Relaxed structures: ZnSiN2

In ZnSiN2, every Zn atom was replaced by Mg or Cd. Each began in the structure of ZnSiN2, and the atoms and the lattice relaxed within its symmetry.

CdSiN2 (P-6m2), unstable to distortion according to a learned potential, relaxed in PBE (ABINIT):
{"group": "P-6m2", "cell": {"a": 3.706, "c": 4.404}, "sites": [["Cd", "1c", "1/3", "2/3", 0], ["N", "1a", 0, 0, 0], ["N", "1d", "1/3", "2/3", 0.5], ["Si", "1b", 0, 0, 0.5]]}

CdSiN2 (P-6m2), held on the lattice of ZnSiN2, relaxed in PBE (ABINIT):
{"group": "P-6m2", "cell": {"a": 3.351, "c": 4.257}, "sites": [["Cd", "1c", "1/3", "2/3", 0], ["N", "1a", 0, 0, 0], ["N", "1d", "1/3", "2/3", 0.5], ["Si", "1b", 0, 0, 0.5]]}
